Relaxed structures: MnCoSeTe

A uniaxial stress strained MnCoSeTe along [0001]. Positive strain is tensile. The atoms and the rest of the lattice relaxed, so that the only stress is the imposed one.

MnCoSeTe (P3m1), spin-polarized, relaxed in PBEsol (VASP):
{"group": "P3m1", "cell": {"a": 3.743, "c": 5.574}, "sites": [["Co", "1a", 0, 0, 0.9849], ["Mn", "1a", 0, 0, 0.517], ["Se", "1c", "2/3", "1/3", 0.7716], ["Te", "1b", "1/3", "2/3", 0.2266]]}

MnCoSeTe (P3m1), +0.5% uniaxial strain along [0001], spin-polarized, relaxed in PBEsol (VASP):
{"group": "P3m1", "cell": {"a": 3.735, "c": 5.602}, "sites": [["Co", "1a", 0, 0, 0.9843], ["Mn", "1a", 0, 0, 0.5173], ["Se", "1c", "2/3", "1/3", 0.7717], ["Te", "1b", "1/3", "2/3", 0.2267]]}

MnCoSeTe (P3m1), +1% uniaxial strain along [0001], spin-polarized, relaxed in PBEsol (VASP):
{"group": "P3m1", "cell": {"a": 3.728, "c": 5.63}, "sites": [["Co", "1a", 0, 0, 0.9837], ["Mn", "1a", 0, 0, 0.5176], ["Se", "1c", "2/3", "1/3", 0.7718], ["Te", "1b", "1/3", "2/3", 0.2269]]}

MnCoSeTe (P3m1), +1.5% uniaxial strain along [0001], spin-polarized, relaxed in PBEsol (VASP):
{"group": "P3m1", "cell": {"a": 3.72, "c": 5.658}, "sites": [["Co", "1a", 0, 0, 0.9831], ["Mn", "1a", 0, 0, 0.518], ["Se", "1c", "2/3", "1/3", 0.7719], ["Te", "1b", "1/3", "2/3", 0.227]]}

MnCoSeTe (P3m1), +1.5% uniaxial strain along [0001], other dimensions held, spin-polarized, relaxed in PBEsol (VASP):
{"group": "P3m1", "cell": {"a": 3.743, "c": 5.658}, "sites": [["Co", "1a", 0, 0, 0.9834], ["Mn", "1a", 0, 0, 0.518], ["Se", "1c", "2/3", "1/3", 0.7727], ["Te", "1b", "1/3", "2/3", 0.2259]]}
